Monoclinic TiVO4 from first principles

This crystal was modelled from TiVO4 (Pmn21; itself made from TiO2 by substitution) by rearranging the Ti and V atoms into a pattern of space group C2/c.

How was it computed?
Structure relaxed by PBE in our DFT code. Also run on that structure: r2SCAN (our DFT code) and LDA (Quantum ESPRESSO). Relaxed separately: the machine-learned potential SevenNet-0.

Computing times, on virtual CPUs of a shared Intel Xeon (Granite Rapids) server
Method | k-points | One run
PBE (our DFT code) | 6×6×3 | 1.8 min on 8 CPUs
LDA (Quantum ESPRESSO) | 6×6×3 | not given
r2SCAN (our DFT code) | 6×6×3 | 3.8 min on 4 CPUs
HSE06 (our DFT code) | 3×3×2 | 11 min on 6 CPUs
SevenNet-0 | n/a | under 1 s on 1 CPU
One run is the wall time to compute the 24-atom cell from scratch, at fixed geometry with those k-points, plus any analysis of its bands, orbitals and charges, which differs between methods.

The density of states is a broadened average over interpolated bands, and can be 20% or more from the value at the Fermi level itself. PBE often misses the gap of magnetic compounds like this one. The spins were started parallel, and another order may lie lower.

What does the calculation predict?
Formation energy (eV/atom): PBE gives −2.660
Spin moment per atom (μB): PBE gives 0.17, r2SCAN gives 0.17, LDA gives 0.17
Volume per atom (Å³): PBE gives 10.36, SevenNet-0 gives 10.57
Bulk modulus (GPa): SevenNet-0 gives 180
Density of states within 0.4 eV of E_F (states/eV per atom): PBE gives 0.36, r2SCAN gives 0.31, LDA gives 0.40

It has no band gap in PBE, and the states at the Fermi level are mainly V d.

What has been measured?
A sample of this composition has been made, with a cell that fits P42/mnm (quoted by Hiroi, 2015).

What is known of its stability?
At 0 K, SevenNet-0 finds it unstable, with imaginary vibration at the zone centre (down to 91i cm⁻¹). In PBE another ordering, of space group I41md, lies 5 meV/atom lower.

Where are the atoms?
The crystal is monoclinic, C2/c (No. 15), with a = 9.207 Å, b = 5.858 Å, c = 9.217 Å, β = 90.5°. Its sites are O 8f (0.150, 0, 0.403), 8f (0.348, 0.005, 0.601), 8f (0.098, 0.256, 0.152), 8f (0.100, 0.739, 0.150); Ti 4c (1/4, 1/4, 0), 4e (0, 0.028, 1/4); V 4d (1/4, 3/4, 0), 4e (0, 0.526, 1/4).